Relaxed structures: Mg3Ag13

Biaxial strain was applied to Mg3Ag13 in the (001) plane. Positive strain is tensile. The atoms and the rest of the lattice relaxed, so that the only stress is the imposed one.

Mg3Ag13 (P4mm), -1% biaxial strain in the (001) plane, relaxed in PBEsol (VASP):
{"group": "P4mm", "cell": {"a": 4.028, "c": 16.473}, "sites": [["Ag", "1a", 0, 0, 0.3762], ["Ag", "1a", 0, 0, 0.6235], ["Ag", "1b", 0.5, 0.5, 0.125], ["Ag", "1b", 0.5, 0.5, 0.3735], ["Ag", "1b", 0.5, 0.5, 0.8769], ["Ag", "2c", 0, 0.5, 0.0007], ["Ag", "2c", 0, 0.5, 0.2505], ["Ag", "2c", 0, 0.5, 0.4993], ["Ag", "2c", 0, 0.5, 0.7495], ["Mg", "1a", 0, 0, 0.1275], ["Mg", "1a", 0, 0, 0.8733], ["Mg", "1b", 0.5, 0.5, 0.6242]]}

Mg3Ag13 (P4mm), -2% biaxial strain in the (001) plane, relaxed in PBEsol (VASP):
{"group": "P4mm", "cell": {"a": 3.987, "c": 16.7}, "sites": [["Ag", "1a", 0, 0, 0.3762], ["Ag", "1a", 0, 0, 0.6234], ["Ag", "1b", 0.5, 0.5, 0.1249], ["Ag", "1b", 0.5, 0.5, 0.3733], ["Ag", "1b", 0.5, 0.5, 0.8771], ["Ag", "2c", 0, 0.5, 0.0008], ["Ag", "2c", 0, 0.5, 0.2504], ["Ag", "2c", 0, 0.5, 0.4993], ["Ag", "2c", 0, 0.5, 0.7495], ["Mg", "1a", 0, 0, 0.1275], ["Mg", "1a", 0, 0, 0.8733], ["Mg", "1b", 0.5, 0.5, 0.6242]]}

Mg3Ag13 (P4mm), -3% biaxial strain in the (001) plane, relaxed in PBEsol (VASP):
{"group": "P4mm", "cell": {"a": 3.947, "c": 16.95}, "sites": [["Ag", "1a", 0, 0, 0.3763], ["Ag", "1a", 0, 0, 0.6235], ["Ag", "1b", 0.5, 0.5, 0.1247], ["Ag", "1b", 0.5, 0.5, 0.3733], ["Ag", "1b", 0.5, 0.5, 0.8772], ["Ag", "2c", 0, 0.5, 0.0007], ["Ag", "2c", 0, 0.5, 0.2503], ["Ag", "2c", 0, 0.5, 0.4995], ["Ag", "2c", 0, 0.5, 0.7495], ["Mg", "1a", 0, 0, 0.1274], ["Mg", "1a", 0, 0, 0.8733], ["Mg", "1b", 0.5, 0.5, 0.6243]]}

Mg3Ag13 (P4mm), -3% biaxial strain in the (001) plane, other dimensions held, relaxed in PBEsol (VASP):
{"group": "P4mm", "cell": {"a": 3.947, "c": 16.277}, "sites": [["Ag", "1a", 0, 0, 0.3762], ["Ag", "1a", 0, 0, 0.6239], ["Ag", "1b", 0.5, 0.5, 0.1246], ["Ag", "1b", 0.5, 0.5, 0.3734], ["Ag", "1b", 0.5, 0.5, 0.8769], ["Ag", "2c", 0, 0.5, 0.0005], ["Ag", "2c", 0, 0.5, 0.2499], ["Ag", "2c", 0, 0.5, 0.4998], ["Ag", "2c", 0, 0.5, 0.7498], ["Mg", "1a", 0, 0, 0.127], ["Mg", "1a", 0, 0, 0.8734], ["Mg", "1b", 0.5, 0.5, 0.6246]]}
